Magnetic moments of CoTeO3 (Pnma)

The starting structure is Materials Project mp-19113.

Method
VASP relaxed the atoms and the lattice in PBE+U, with PBE PAW potentials (O, Co, Te), a 520 eV cutoff, Gaussian smearing of 0.05 eV, U = 3.32 eV on Co d and 4×3×4 k-points along the computed cell's own vectors. r2SCAN was run once at that geometry, with no U, from the same starting spins. The spins are collinear and spin–orbit coupling is left out, so no moment has an orbital part. An atom's moment is the part within a sphere round it, so the atoms' moments needn't add up to the cell's. In a test, such moments on V to Ni lay typically 0.2 to 0.4 μB from measured ordered moments. In a test, a search of spin orders like the one below ended with antiparallel spins for three in four known antiferromagnets, and with parallel ones for seven in eight ferromagnets.

Computing times, on virtual CPUs of a shared Intel Xeon server
Method | k-points | Work | Runs | Total CPU time
PBE+U (VASP) | 4×3×4 | 1 cell of 20 atoms, relaxed | 4 | 3.9 h
r2SCAN (VASP) | 4×3×4 | 1 cell of 20 atoms, fixed geometry | 1 | 45 min
A total includes any relaxation, mostly from another method's geometry, and further runs for band edges, spin states, other properties or references, whose cells and meshes can differ.

The PBE+U formation energy is against the pure elements, each relaxed by the same method but with no U on Co. It includes the fitted corrections of Wang et al. (2021) that the Materials Project uses: −0.687 eV for each O and −1.638 eV for each Co. In a test on known compounds, such values lay typically 0.05 eV per atom from measured enthalpies, and over 0.18 in one case of ten. It doesn't show whether the crystal is stable against other compounds.

Structure
The crystal is orthorhombic, Pnma (No. 62), with a = 6.057 Å, b = 7.570 Å, c = 5.389 Å. These and the sites are of the conventional cell, and the computed one has 20 atoms.

Element | Site | Position | Spin moment in PBE+U (μB) | Spin moment in r2SCAN (μB)
O | 4c | 0.0530, 1/4, 0.6605 | 0.07 | 0.09
O | 8d | 0.1831, 0.0644, 0.1369 | 0.06 | 0.08
Co | 4b | 0, 0, 1/2 | 2.73 | 2.69
Te | 4c | 0.4860, 1/4, 0.4876 | 0.01 | 0.01

Results
Net spin moment of the 20-atom cell: PBE+U gives 12.00 μB, r2SCAN gives 12.00 μB
Formation energy: PBE+U gives −1.411 eV/atom
Volume: PBE+U gives 12.35 Å³ per atom

In PBE+U the state given has parallel spins, and a gap at the computed k-points. Its spins started with sizes of 4 μB on Co. The crystal was first relaxed from a start with parallel spins, and two other patterns of signs were then tried at that geometry. The first state is the one given. The nearest other had antiparallel spins that cancel, and lay 76 meV per atom of Co above it. An order that wasn't tried may lie lower. The relaxation kept the symmetry of the atoms and their starting spins. Any distortions of under 0.02 Å were then averaged out.